Cu6TiIn (Pmm2)

This crystal was derived from Cu3Al (Pmmn) by replacing Al by In, then replacing In by Ti, then making a 1 + 1 superlattice of Ti and In (010) planes.

How was it computed?
r2SCAN: meta-GGA DFT (our DFT code), gave the structure
HSE06: hybrid DFT (our DFT code), relaxed for itself
PET-OMAD-S: machine-learned potential, relaxed for itself
HISS: hybrid DFT (our DFT code), at the r2SCAN geometry

Computing times, on virtual CPUs of a shared AMD EPYC server
Method | k-points | One run
r2SCAN (our DFT code) | 9×9×7 | 2.8 min on 1 CPU
r2SCAN (GPAW) | 9×9×7 | not given
TM (VASP) | 9×9×7 | not given
r2SCAN+SOC (our DFT code) | 9×9×7 | 4.9 min on 2 CPUs
HISS (our DFT code) | 9×9×7 | 2 min on 12 CPUs
HSE06 (our DFT code) | 9×9×7 | 3 min on 12 CPUs
PET-OMAD-S | n/a | under 1 s on 1 CPU
One run is the wall time to compute the 8-atom cell from scratch, at fixed geometry with those k-points, plus any analysis of its bands, orbitals and charges, which differs between methods.

HSE06 tends to make a metal's bands too wide and its moments too large, so a GGA is often nearer to measurement. HISS tends to make a metal's bands too wide and its moments too large, so a GGA is often nearer to measurement. HISS is a doubly range-separated hybrid on PBE, with exact exchange only at middle range. The density of states is a broadened average over interpolated bands, and can be 20% or more from the value at the Fermi level itself.

What does the calculation predict?
Formation energy (eV/atom): r2SCAN gives −0.010, HSE06 gives 0.005, PET-OMAD-S gives −0.022
Volume per atom (Å³): r2SCAN gives 13.20, HSE06 gives 13.58, PET-OMAD-S gives 13.03
Bulk modulus (GPa): PET-OMAD-S gives 132
Density of states within 0.4 eV of E_F (states/eV per atom): r2SCAN gives 0.48, HSE06 gives 0.34, HISS gives 0.29

It has no band gap in r2SCAN. It has none in HISS or HSE06 either.

What is known of its stability?
At 0 K, PET-OMAD-S finds no imaginary vibration in a supercell of 64 atoms.

Where are the atoms?
data_Cu6TiIn
_symmetry_space_group_name_H-M 'Pmm2'
_symmetry_Int_Tables_number 25
_cell_length_a 4.347
_cell_length_b 5.246
_cell_length_c 4.633
_cell_angle_alpha 90
_cell_angle_beta 90
_cell_angle_gamma 90
loop_
_atom_site_label
_atom_site_fract_x
_atom_site_fract_y
_atom_site_fract_z
In1 0.5 0 0.1471
Ti1 0 0.5 0.8522
Cu1 0.5 0.5 0.1733
Cu2 0 0 0.8136
Cu3 0.5 0.2617 0.6543
Cu4 0 0.2553 0.3526